Relaxed structures: Mo4S7Se

One point defect at a time was put into Mo4S7Se: S vacancy (site 5 of 7); Mo vacancy (site 2 of 4). The perfect cell has 24 atoms. Its lattice was held, and the atoms relaxed.

Mo4S7Se (Pm), relaxed in PBE+D3(BJ) (GPAW):
{"group": "Pm", "cell": {"a": 5.477, "b": 3.163, "c": 12.166, "beta": 90.01}, "sites": [["Mo", "1a", 0.1664, 0, 0.2515], ["Mo", "1a", 0.8309, 0, 0.746], ["Mo", "1b", 0.3359, 0.5, 0.7458], ["Mo", "1b", 0.6668, 0.5, 0.2518], ["S", "1a", 0.1663, 0, 0.6192], ["S", "1a", 0.8325, 0, 0.1232], ["S", "1a", 0.8335, 0, 0.3801], ["S", "1b", 0.3331, 0.5, 0.38], ["S", "1b", 0.3339, 0.5, 0.1234], ["S", "1b", 0.6668, 0.5, 0.8743], ["S", "1b", 0.6672, 0.5, 0.617], ["Se", "1a", 0.1668, 0, 0.8877]]}

A neutral S vacancy (site 5 of 7) in Mo4S7Se (Pm), 24-atom cell, relaxed in PBE+D3(BJ) (GPAW):
23
Lattice="-5.4767 3.1635 0.0006 5.4767 3.1635 -0.0006 0.0016 3.1635 -12.1658" pbc="T T T"
S 4.528 6.327 -10.65
S 1.848 4.774 -10.647
S -0.915 6.327 -10.636
S 1.848 7.88 -10.647
Mo 0.913 3.163 -9.101
Mo 3.667 4.724 -9.093
Mo -1.81 4.767 -9.092
Mo 0.889 6.327 -9.096
S -0.896 3.163 -7.54
S 1.819 4.734 -7.541
S -3.657 4.756 -7.541
S -1.822 4.749 -4.67
S 3.655 4.742 -4.671
S 0.911 3.163 -4.644
S 0.908 6.327 -4.643
Mo -0.927 3.163 -3.102
Mo -3.637 4.745 -3.103
Mo 1.839 4.745 -3.104
Mo -0.926 6.327 -3.098
S -1.826 1.583 -1.538
S -1.826 4.744 -1.538
Se -4.563 3.163 -1.374
Se 0.911 3.163 -1.377

A neutral Mo vacancy (site 2 of 4) in Mo4S7Se (Pm), 24-atom cell, relaxed in PBE+D3(BJ) (GPAW):
23
Lattice="-5.4767 3.1635 0.0006 5.4767 3.1635 -0.0006 0.0016 3.1635 -12.1658" pbc="T T T"
S 1.809 4.745 -10.673
S -0.927 6.335 -10.665
S 4.55 6.319 -10.666
S 1.819 7.909 -10.661
Mo 0.898 3.163 -9.104
Mo -1.833 4.745 -9.105
Mo 3.633 4.745 -9.102
Mo 0.898 6.328 -9.104
S -0.929 3.159 -7.54
S -3.659 4.745 -7.548
S 1.807 4.745 -7.542
S -0.929 6.331 -7.54
S 0.781 3.012 -4.689
S -1.836 4.745 -4.662
S 0.781 6.478 -4.689
S 3.27 4.745 -4.346
Mo -0.921 3.099 -3.135
Mo -3.618 4.745 -3.087
Mo -0.921 6.391 -3.135
S -1.771 4.745 -1.574
Se -4.411 3.001 -1.501
Se 1.066 3.326 -1.502
S -1.377 1.582 -1.328
